Computed properties of Ca4Ag2AuBi (R-3m)

This crystal was modelled from Ca4Ag3Bi (R-3m) by replacing 33.3% of the Ag by Au in an ordered pattern.

Structure relaxed by r2SCAN in our DFT code. Relaxed separately: the hybrid HSE06 (our DFT code), PBEsol (our DFT code) and the machine-learned potential PET-OMat-S.

Computing times, on virtual CPUs of a shared AMD EPYC server
Method | k-points | One run
r2SCAN (our DFT code) | 9×9×9 | 1.7 min on 1 CPU
PBEsol (our DFT code) | 9×9×9 | 57 s on 1 CPU
r2SCAN+D3(BJ) (VASP) | 9×9×9 | not given
HSE06 (our DFT code) | 7×7×7 | 48 s on 12 CPUs
HISS (our DFT code) | 7×7×7 | 45 s on 12 CPUs
PET-OMat-S | n/a | under 1 s on 1 CPU
One run is the wall time to compute the 8-atom cell from scratch, at fixed geometry with those k-points, plus any analysis of its bands, orbitals and charges, which differs between methods.

HSE06 tends to make a metal's bands too wide and its moments too large, so a GGA is often nearer to measurement. The density of states is a broadened average over interpolated bands, and can be 20% or more from the value at the Fermi level itself.

Property | r2SCAN | HSE06 | PBEsol | PET-OMat-S
Formation energy (eV/atom) | −0.608 | −0.565 | −0.566 | −0.578
Volume per atom (Å³) | 26.04 | 26.78 | 25.02 | 26.72
Bulk modulus (GPa) | 41 | 38 | 45 | 37
Density of states within 0.4 eV of E_F (states/eV per atom) | 0.50 | 0.41 | 0.52 | n/a
Shear modulus (GPa) | 19 | 18 | 20 | 18
Debye temperature from elasticity (K) | 195 | 192 | 198 | 193

It has no band gap in r2SCAN. It has none in HSE06 or HISS either.

At 0 K, PBEsol finds no imaginary vibration at the zone centre.

The crystal is trigonal (R-3m). Its primitive cell in POSCAR format:
Ca4Ag2AuBi
1.0
-2.5966 4.4975 0
2.5966 4.4975 0
-2.5966 -1.4992 -8.9205
Ca Au Ag Bi
4 1 2 1
Direct
0.1195 0.761 0.6416
0.8805 0.239 0.3584
0.3717 0.2566 0.885
0.6283 0.7434 0.115
0 0 0
0.257 0.4859 0.2289
0.743 0.5141 0.7711
0.5 0 0.5